Relaxed structures: In4Ga3P6As

The amount of Pb in In4Ga3P6As was varied, by putting it in place of one In atom (site 3 of 4) in cells of 28 and 14 atoms. In each cell the atoms and the lattice relaxed.

In4Ga3P6As (Cm), relaxed in PBEsol (VASP):
{"group": "Cm", "cell": {"a": 17.639, "b": 4.033, "c": 9.903, "beta": 111.93}, "sites": [["As", "2a", 0.3451, 0.5, 0.3143], ["Ga", "2a", 0.0778, 0.5, 0.7144], ["Ga", "2a", 0.2071, 0.5, 0.129], ["Ga", "2a", 0.2818, 0, 0.8649], ["In", "2a", 0.1474, 0, 0.4305], ["In", "2a", 0.3609, 0.5, 0.5865], ["In", "2a", 0.4285, 0, 0.2839], ["In", "2a", 0.4985, 0.5, 0.9905], ["P", "2a", 0.0122, 0, 0.7442], ["P", "2a", 0.0729, 0.5, 0.4722], ["P", "2a", 0.1454, 0, 0.1714], ["P", "2a", 0.2137, 0.5, 0.8932], ["P", "2a", 0.2878, 0, 0.6314], ["P", "2a", 0.4208, 0, 0.0238]]}

In4Ga3P6As (Cm), relaxed in LDA (SIESTA):
{"group": "Cm", "cell": {"a": 17.562, "b": 4.017, "c": 9.859, "beta": 111.93}, "sites": [["As", "2a", 0.3452, 0.5, 0.3144], ["Ga", "2a", 0.0778, 0.5, 0.7145], ["Ga", "2a", 0.2072, 0.5, 0.1292], ["Ga", "2a", 0.2818, 0, 0.865], ["In", "2a", 0.1473, 0, 0.4304], ["In", "2a", 0.3609, 0.5, 0.5863], ["In", "2a", 0.4284, 0, 0.284], ["In", "2a", 0.4984, 0.5, 0.9904], ["P", "2a", 0.012, 0, 0.7442], ["P", "2a", 0.0729, 0.5, 0.472], ["P", "2a", 0.1453, 0, 0.1713], ["P", "2a", 0.2138, 0.5, 0.8933], ["P", "2a", 0.2878, 0, 0.631], ["P", "2a", 0.421, 0, 0.024]]}

Pb substituting for In (site 3 of 4) in In4Ga3P6As (Cm), 12.5% Pb, relaxed in PBEsol (VASP):
28
Lattice="-0.0016 -8.094 0 8.8558 -2.0217 -0.0057 -3.7341 4.0462 9.2722" pbc="T T T"
P 7.359 -8.086 0.223
P 7.36 -4.053 0.256
Ga 3.194 -6.055 1.154
Ga 3.209 -2.036 1.16
P 1.98 -0.001 1.438
P 1.933 -4.042 1.575
In 6.499 -8.081 2.613
In 6.5 -4.061 2.64
As 4.899 -6.074 2.9
As 4.93 -2.021 2.911
In 1.027 -4.046 3.979
Pb 1.011 -0.001 3.98
P -0.545 -5.981 4.403
P -0.54 -2.113 4.418
In 4.222 -6.052 5.423
In 4.226 -2.04 5.434
P 2.74 -4.045 5.853
P 2.835 0.001 5.943
Ga -1.292 -2.035 6.662
Ga -1.307 2.034 6.65
P -2.581 -4.041 6.917
P -2.555 -0.006 6.913
Ga 1.768 -4.046 8.015
Ga 1.782 -0.001 8.04
P 0.472 -2.015 8.271
P 0.468 2.017 8.265
In 5.093 -6.075 9.155
In 5.126 -2.018 9.174

Pb substituting for In (site 3 of 4) in In4Ga3P6As (Cm), 12.5% Pb, relaxed in LDA (SIESTA):
28
Lattice="-0.0012 -8.0635 0.0001 8.8165 -2.0145 -0.0058 -3.7178 4.0311 9.2346" pbc="T T T"
P 7.328 -8.055 0.225
P 7.329 -4.038 0.261
Ga 3.181 -6.031 1.149
Ga 3.197 -2.03 1.156
P 1.972 -0.002 1.42
P 1.921 -4.027 1.567
In 6.469 -8.05 2.604
In 6.469 -4.045 2.633
As 4.878 -6.051 2.888
As 4.91 -2.013 2.901
In 1.021 -4.031 3.961
Pb 1.013 0 3.959
P -0.546 -5.955 4.386
P -0.539 -2.107 4.401
In 4.204 -6.029 5.398
In 4.208 -2.035 5.41
P 2.729 -4.031 5.826
P 2.831 0 5.924
Ga -1.286 -2.026 6.639
Ga -1.303 2.026 6.626
P -2.573 -4.025 6.89
P -2.547 -0.007 6.885
Ga 1.759 -4.031 7.983
Ga 1.773 -0.001 8.01
P 0.473 -2.008 8.238
P 0.467 2.008 8.231
In 5.066 -6.053 9.116
In 5.101 -2.01 9.136

Pb substituting for In (site 3 of 4) in In4Ga3P6As (Cm), 25% Pb, relaxed in PBEsol (VASP):
14
Lattice="0 -4.0374 0 -8.8841 2.0187 0.0251 3.7668 0 -9.4061" pbc="T T T"
P 2.261 -2.019 -9.109
Ga -1.889 0 -8.276
P -3.133 -2.019 -7.971
In 1.368 -2.019 -6.721
As -0.232 0 -6.452
Pb -4.081 -2.019 -5.364
P -5.752 0 -4.858
In -0.871 0 -3.897
P -2.29 -2.019 -3.348
Ga -6.441 0 -2.593
P -7.717 -2.019 -2.355
Ga -3.323 -2.019 -1.229
P -4.633 0 -1.017
In -0.029 0 -0.126

Pb substituting for In (site 3 of 4) in In4Ga3P6As (Cm), 25% Pb, relaxed in LDA (SIESTA):
14
Lattice="0 -4.0226 0 -8.8459 2.0113 0.0282 3.7539 0 -9.3713" pbc="T T T"
P 2.256 -2.011 -9.07
Ga -1.874 0 -8.245
P -3.115 -2.011 -7.948
In 1.363 -2.011 -6.695
As -0.227 0 -6.427
Pb -4.061 -2.011 -5.347
P -5.733 0 -4.833
In -0.865 0 -3.886
P -2.273 -2.011 -3.333
Ga -6.415 0 -2.574
P -7.688 -2.011 -2.341
Ga -3.308 -2.011 -1.222
P -4.609 0 -1.012
In -0.033 0 -0.126
